Relaxed structures: BaCuMnSe3

One point defect at a time was put into BaCuMnSe3: Mn-on-Cu antisite; Mn interstitial. The perfect cell has 36 atoms. Its lattice was held, and the atoms relaxed.

BaCuMnSe3 (Cmcm), spin-polarized, relaxed in PBEsol:
{"group": "Cmcm", "cell": {"a": 3.974, "b": 13.473, "c": 9.843}, "sites": [["Ba", "4c", 0, 0.2467, 0.25], ["Cu", "4c", 0, 0.4642, 0.75], ["Mn", "4a", 0, 0, 0], ["Se", "4c", 0, 0.0622, 0.75], ["Se", "8f", 0, 0.3734, 0.5411]]}

A neutral Mn-on-Cu antisite in BaCuMnSe3 (Cmcm), 36-atom cell, spin-polarized, relaxed in PBEsol:
{"group": "Amm2", "cell": {"a": 9.843, "b": 11.921, "c": 13.473}, "sites": [["Ba", "2a", 0, 0, 0.5781], ["Ba", "2b", 0.5, 0, 0.0877], ["Ba", "4d", 0, 0.1644, 0.0807], ["Ba", "4e", 0.5, 0.1687, 0.5854], ["Cu", "2a", 0, 0, 0.8663], ["Cu", "4d", 0, 0.1698, 0.3697], ["Cu", "4e", 0.5, 0.162, 0.2954], ["Mn", "2b", 0.5, 0, 0.803], ["Mn", "4c", 0.2511, 0, 0.3325], ["Mn", "8f", 0.2427, 0.1728, 0.8357], ["Se", "2a", 0, 0, 0.2738], ["Se", "2b", 0.5, 0, 0.3975], ["Se", "4c", 0.2086, 0, 0.9583], ["Se", "4c", 0.2946, 0, 0.7034], ["Se", "4d", 0, 0.1668, 0.7682], ["Se", "4e", 0.5, 0.1714, 0.8953], ["Se", "8f", 0.2075, 0.1667, 0.4626], ["Se", "8f", 0.2908, 0.1663, 0.2057]]}

A neutral Mn-on-Cu antisite in BaCuMnSe3 (Cmcm), 36-atom cell, spin-polarized, relaxed in r2SCAN:
{"group": "Amm2", "cell": {"a": 10.053, "b": 12.15, "c": 13.791}, "sites": [["Ba", "2a", 0, 0, 0.5832], ["Ba", "2b", 0.5, 0, 0.0862], ["Ba", "4d", 0, 0.1655, 0.082], ["Ba", "4e", 0.5, 0.1677, 0.5824], ["Cu", "2a", 0, 0, 0.8658], ["Cu", "4d", 0, 0.1665, 0.3693], ["Cu", "4e", 0.5, 0.1632, 0.2951], ["Mn", "2b", 0.5, 0, 0.8037], ["Mn", "4c", 0.2498, 0, 0.3329], ["Mn", "8f", 0.2439, 0.1729, 0.8357], ["Se", "2a", 0, 0, 0.2733], ["Se", "2b", 0.5, 0, 0.3935], ["Se", "4c", 0.204, 0, 0.9589], ["Se", "4c", 0.2988, 0, 0.7018], ["Se", "4d", 0, 0.1679, 0.7714], ["Se", "4e", 0.5, 0.1722, 0.8956], ["Se", "8f", 0.2025, 0.1653, 0.4629], ["Se", "8f", 0.2953, 0.1662, 0.2052]]}

A neutral Mn interstitial in BaCuMnSe3 (Cmcm), 36-atom cell, spin-polarized, relaxed in PBEsol:
37
Lattice="5.9604 -6.7366 0 -5.9604 -6.7366 0 0 0 -9.8431" pbc="T T T"
Se 0.064 -5.042 -9.596
Se -3.843 -4.961 -9.544
Se 4.188 -4.852 -9.457
Ba 0.175 -10.028 -7.515
Se -1.961 -7.615 -7.515
Se 2.01 -7.515 -7.515
Mn 4.094 -6.313 -7.515
Cu -3.906 -6.228 -7.515
Cu -0.03 -6.239 -7.515
Ba 2.03 -3.461 -7.515
Ba -1.889 -3.428 -7.515
Se 0.131 -0.905 -7.515
Se 4.188 -4.852 -5.573
Se -3.843 -4.961 -5.487
Se 0.064 -5.042 -5.435
Mn -5.659 -6.676 -5.113
Mn -1.986 -6.733 -5.064
Mn 1.68 -6.964 -5.01
Se 3.691 -8.591 -4.719
Se -0.174 -8.568 -4.609
Se -4.022 -8.52 -4.639
Cu 3.952 -6.46 -3.828
Se 0.001 -12.664 -2.594
Ba 1.891 -10.127 -2.594
Ba -2.097 -10.044 -2.594
Cu -3.951 -7.256 -2.594
Cu 0.012 -7.284 -2.594
Se -1.982 -5.916 -2.594
Se 1.912 -5.854 -2.594
Ba -0.171 -3.16 -2.594
Cu 3.952 -6.46 -1.359
Se -0.174 -8.568 -0.578
Se 3.691 -8.591 -0.469
Se -4.022 -8.52 -0.548
Mn 1.68 -6.964 -0.178
Mn -5.659 -6.676 -0.074
Mn -1.986 -6.733 -0.124

A neutral Mn interstitial in BaCuMnSe3 (Cmcm), 36-atom cell, spin-polarized, relaxed in r2SCAN:
37
Lattice="6.075 -6.8957 0 -6.075 -6.8957 0 0 0 -10.0526" pbc="T T T"
Se 0.044 -5.154 -9.752
Se -3.954 -5.097 -9.715
Se 4.165 -4.993 -9.652
Ba 0.107 -10.297 -7.675
Se -2 -7.758 -7.675
Se 1.988 -7.746 -7.675
Mn 4.093 -6.484 -7.675
Cu -3.979 -6.384 -7.675
Cu -0.038 -6.372 -7.675
Ba -1.963 -3.477 -7.675
Ba 2.031 -3.455 -7.675
Se 0.104 -0.889 -7.675
Se 4.165 -4.993 -5.699
Se 0.044 -5.154 -5.599
Se -3.954 -5.097 -5.635
Mn -5.77 -6.888 -5.2
Mn -2.022 -6.893 -5.168
Mn 1.743 -7.099 -5.135
Se 3.875 -8.763 -4.776
Se -0.128 -8.752 -4.671
Se -4.058 -8.726 -4.682
Cu 4.045 -6.593 -3.892
Se 0.003 -12.947 -2.649
Ba -2.095 -10.289 -2.649
Ba 1.982 -10.348 -2.649
Cu -4.035 -7.418 -2.649
Cu -0.01 -7.431 -2.649
Se -2.032 -6.072 -2.649
Se 1.977 -6.03 -2.649
Ba -0.113 -3.333 -2.649
Cu 4.045 -6.593 -1.406
Se -0.128 -8.752 -0.627
Se -4.058 -8.726 -0.616
Se 3.875 -8.763 -0.522
Mn 1.743 -7.099 -0.163
Mn -5.77 -6.888 -0.098
Mn -2.022 -6.893 -0.13
